Computed properties of Ru2RhPt (P4mm)

The starting structure is that of Pt (Fm-3m), with 1/2 of the Pt replaced by Ru and 1/4 of the Pt replaced by Rh in one ordered arrangement.

How was it computed?
PBE: plane-wave DFT (VASP), gave the structure
PET-OMat-S: machine-learned potential, relaxed for itself

Computing times, on virtual CPUs of a shared server
Method | k-points | One run
PBE (VASP) | 14×14×5 | 62 s on 1 CPU
SCAN (VASP) | 14×14×5 | 4.7 min on 1 CPU
PET-OMat-S | n/a | under 1 s on 1 CPU
One run is the wall time to compute the 4-atom cell from scratch, at fixed geometry with those k-points, plus any analysis of its bands, orbitals and charges, which differs between methods.

The plasma energy is the unscreened one, from the bands' slopes on the Fermi surface, which was sampled on a fine grid of its own, and not on the k-mesh. It is not the plasmon's energy, which is shifted by transitions between bands. Among metals that have been measured, Drude fits to optical data mostly come within 10% of such values for simple and noble metals. They are up to about 40% lower for transition metals and their compounds, and lower still for strongly correlated ones. The mean over directions is a root mean square. Spin-orbit coupling can matter with Pt: in tests on metals with 5d elements, it lowered the plasma energy by 5% typically and 17% at most. The product ρλ of resistivity and mean free path follows from the Fermi surface alone, which was sampled on a fine grid of its own, and not on the k-mesh. It assumes one mean free path λ for all electrons, and gives neither ρ nor λ by itself. The smaller it is, the less resistivity a thin film's or wire's surfaces add. As a guide to real films it is rough: among metals that have been measured, fits to resistivity against thickness match it for some, and are larger for most, at times tenfold. The mean over directions is a harmonic one, and can be far from the value in any one direction: here the values in the basal plane and along c differ by a factor of up to 1.7. Spin-orbit coupling can matter with Pt: in tests on W and Pt, it raised ρλ by 10 to 25%.

Where are the atoms?
data_Ru2RhPt
_symmetry_space_group_name_H-M 'P4mm'
_symmetry_Int_Tables_number 99
_cell_length_a 2.715
_cell_length_b 2.715
_cell_length_c 7.748
_cell_angle_alpha 90
_cell_angle_beta 90
_cell_angle_gamma 90
loop_
_atom_site_label
_atom_site_fract_x
_atom_site_fract_y
_atom_site_fract_z
Ru1 0 0 0.9895
Ru2 0.5 0.5 0.7539
Rh1 0 0 0.51
Pt1 0.5 0.5 0.2466

What does the calculation predict?
Property | PBE | PET-OMat-S
Formation energy (eV/atom) | −0.006 | −0.005
Volume per atom (Å³) | 14.28 | 14.28
Drude plasma energy (mean over directions), in eV | 7.89 | n/a
Resistivity times mean free path, ρλ (mean over directions), in 10⁻¹⁶ Ω m² | 4.60 | n/a

It has no band gap in PBE, and the states at the Fermi level are mainly Ru d and Rh d.

What is known of its stability?
At 0 K, PBE finds no imaginary vibration at the zone centre.